Relaxed structures: In2GeSiO7

In In2GeSiO7, one O atom in 21 (site 1 of 5) was replaced by N, P or Cl. All runs used one cell of 33 atoms, in which the atoms and the lattice relaxed.

N substituting for O (site 1 of 5) in In2GeSiO7 (Cm), 1 in 21, spin-polarized, relaxed in r2SCAN (VASP):
33
Lattice="-5.6518 0.0106 -4.7318 -4.4143 -4.4103 4.746 -4.393 4.3417 4.7015" pbc="T T T"
Si -4.588 0.005 -2.79
O -6.14 -0.059 -2.374
Ge -7.823 -0.037 -1.948
O -3.752 0.032 -1.388
O -8.108 -1.489 -1.01
O -8.073 1.424 -1.016
In -6.739 -2.7 0.005
In -10.029 1.649 0.017
In -6.713 2.675 -0.02
O -8.746 -3.063 1.036
O -5.396 -1.34 1.019
O -8.661 2.987 1.037
O -5.385 1.37 1.11
O -9.562 -0.053 1.214
O -2.911 -0.028 1.202
Si -5.637 -0.02 1.965
O -7.15 -0.034 2.524
Ge -8.865 -0.06 2.811
O -11.44 -0.059 3.314
O -4.707 -0.052 3.318
O -5.827 -2.938 3.735
O -9.164 -1.519 3.738
O -9.175 1.411 3.71
N -5.782 2.873 3.707
In -4.426 -1.732 4.727
In -7.775 2.624 4.682
In -7.785 -2.736 4.756
O -6.433 -1.39 5.77
O -6.375 1.314 5.771
O -10.653 -0.03 5.921
Si -6.666 -0.027 6.662
O -8.201 0.07 7.124
Ge -9.89 -0.027 7.482

N substituting for O (site 1 of 5) in In2GeSiO7 (Cm), 1 in 21, spin-polarized, relaxed in PBEsol (VASP):
33
Lattice="-5.6296 0.0114 -4.761 -4.3745 -4.4211 4.7492 -4.3505 4.3441 4.6996" pbc="T T T"
Si -4.566 0.014 -2.806
O -6.113 -0.043 -2.35
Ge -7.816 -0.037 -1.971
O -3.697 0.038 -1.41
O -8.069 -1.514 -1.049
O -8.041 1.443 -1.048
In -6.699 -2.701 -0.01
In -9.977 1.66 -0.014
In -6.676 2.676 -0.04
O -8.685 -3.059 1.015
O -5.358 -1.339 0.995
O -8.608 2.988 1.014
O -5.348 1.388 1.112
O -9.483 -0.051 1.172
O -2.878 -0.029 1.177
Si -5.593 -0.021 1.961
O -7.096 -0.049 2.562
Ge -8.832 -0.067 2.795
O -11.31 -0.065 3.279
O -4.622 -0.057 3.3
O -5.785 -2.932 3.712
O -9.105 -1.543 3.718
O -9.119 1.425 3.681
N -5.753 2.845 3.683
In -7.72 -2.74 4.745
In -4.385 -1.741 4.725
In -7.713 2.619 4.659
O -6.363 -1.408 5.764
O -6.327 1.313 5.768
O -10.559 -0.035 5.893
Si -6.596 -0.039 6.664
O -8.123 0.027 7.174
Ge -9.832 -0.049 7.479

P substituting for O (site 1 of 5) in In2GeSiO7 (Cm), 1 in 21, spin-polarized, relaxed in r2SCAN (VASP):
33
Lattice="-5.7146 0.0526 -4.7331 -4.4607 -4.5115 4.7832 -4.4568 4.3982 4.6815" pbc="T T T"
Si -4.654 0.032 -2.778
O -6.217 -0.216 -2.44
Ge -7.871 -0.047 -1.931
O -3.883 0.113 -1.341
O -8.21 -1.476 -0.965
O -8.048 1.384 -0.934
In -6.846 -2.728 -0.067
In -6.785 2.795 -0.005
In -9.975 1.626 0.162
O -5.468 -1.366 0.992
O -8.941 -3.144 1.058
O -5.485 1.332 1.14
O -8.66 3.05 1.099
O -2.959 -0.007 1.245
O -9.649 -0.13 1.3
Si -5.691 -0.086 2.003
O -7.207 -0.188 2.566
Ge -8.907 -0.117 2.881
O -4.738 -0.161 3.333
O -11.749 -0.082 3.357
P -5.846 2.646 3.376
O -9.296 1.381 3.696
O -5.929 -2.928 3.765
O -9.288 -1.53 3.853
In -7.882 -2.813 4.813
In -4.491 -1.785 4.764
In -7.97 2.665 4.754
O -6.621 -1.364 5.792
O -6.272 1.363 5.831
O -10.844 0.099 5.876
Si -6.77 0.036 6.639
O -8.323 0.495 6.862
Ge -9.951 0.15 7.377

P substituting for O (site 1 of 5) in In2GeSiO7 (Cm), 1 in 21, spin-polarized, relaxed in PBEsol (VASP):
33
Lattice="-5.696 0.0443 -4.7491 -4.4443 -4.5114 4.7893 -4.4324 4.3963 4.6931" pbc="T T T"
Si -4.633 0.044 -2.785
O -6.204 -0.186 -2.441
Ge -7.869 -0.043 -1.934
O -3.847 0.111 -1.343
O -8.179 -1.489 -0.975
O -8.04 1.399 -0.94
In -6.816 -2.73 -0.067
In -6.767 2.797 -0.012
In -9.959 1.65 0.154
O -5.44 -1.368 0.976
O -8.889 -3.124 1.057
O -8.636 3.048 1.095
O -2.962 0.005 1.242
O -5.467 1.349 1.165
O -9.614 -0.114 1.289
Si -5.66 -0.101 2.012
O -7.173 -0.23 2.599
Ge -8.886 -0.118 2.882
O -4.684 -0.174 3.336
P -5.857 2.545 3.301
O -11.667 -0.085 3.352
O -9.259 1.386 3.701
O -5.89 -2.953 3.777
O -9.258 -1.546 3.856
In -7.828 -2.804 4.805
In -4.468 -1.783 4.778
In -7.921 2.669 4.755
O -6.553 -1.371 5.787
O -6.263 1.39 5.845
O -10.818 0.089 5.893
Si -6.726 0.032 6.648
O -8.293 0.442 6.883
Ge -9.923 0.098 7.406

Cl substituting for O (site 1 of 5) in In2GeSiO7 (Cm), 1 in 21, relaxed in r2SCAN (VASP):
33
Lattice="-5.7484 0.0325 -4.7675 -4.4592 -4.4542 4.7659 -4.4814 4.439 4.7316" pbc="T T T"
Si -4.672 -0.056 -2.762
O -6.215 -0.271 -2.301
Ge -7.911 -0.052 -1.956
O -3.806 -0.023 -1.363
O -8.335 -1.48 -1.011
O -8.128 1.413 -1
In -6.944 -2.717 -0.128
In -6.816 2.741 -0.011
In -10.27 -1.712 0.082
In -9.982 1.564 0.153
O -5.502 1.241 1.01
O -8.982 -3.156 1.075
O -8.751 3.04 1.073
O -5.589 -1.447 1.178
O -2.899 -0.042 1.219
O -9.656 -0.134 1.338
Si -5.746 -0.031 2.036
O -7.233 0.09 2.666
Ge -8.938 -0.026 2.929
O -11.852 -0.008 3.311
O -4.768 -0.025 3.365
Cl -5.658 2.962 3.413
O -9.394 1.472 3.735
O -5.935 -2.863 3.769
O -9.308 -1.468 3.856
In -7.947 -2.81 4.8
In -8.075 2.666 4.906
O -6.236 1.414 5.717
O -6.627 -1.313 5.777
O -10.917 0.119 5.866
Si -6.75 0.105 6.587
O -8.319 0.63 6.705
Ge -9.957 0.495 7.242

Cl substituting for O (site 1 of 5) in In2GeSiO7 (Cm), 1 in 21, relaxed in PBEsol (VASP):
33
Lattice="-5.7315 0.025 -4.7878 -4.4398 -4.4417 4.7716 -4.4621 4.442 4.7515" pbc="T T T"
Si -4.653 -0.059 -2.767
O -6.196 -0.292 -2.279
Ge -7.901 -0.051 -1.962
O -3.77 -0.031 -1.365
O -8.315 -1.486 -1.012
O -8.11 1.432 -1.02
In -6.911 -2.71 -0.145
In -6.792 2.738 -0.009
In -10.235 -1.705 0.083
In -9.955 1.582 0.133
O -5.48 1.234 0.996
O -8.951 -3.135 1.077
O -8.719 3.034 1.074
O -5.55 -1.475 1.19
O -2.883 -0.043 1.216
O -9.643 -0.11 1.336
Si -5.711 -0.039 2.037
O -7.201 0.079 2.679
Ge -8.914 -0.016 2.93
O -11.783 0.005 3.312
O -4.721 -0.02 3.37
Cl -5.658 2.94 3.387
O -9.347 1.489 3.747
O -5.914 -2.85 3.787
O -9.279 -1.467 3.855
In -7.915 -2.799 4.804
In -8.026 2.669 4.919
O -6.227 1.439 5.715
O -6.59 -1.314 5.791
O -10.897 0.131 5.879
Si -6.714 0.114 6.603
O -8.288 0.637 6.727
Ge -9.934 0.522 7.258
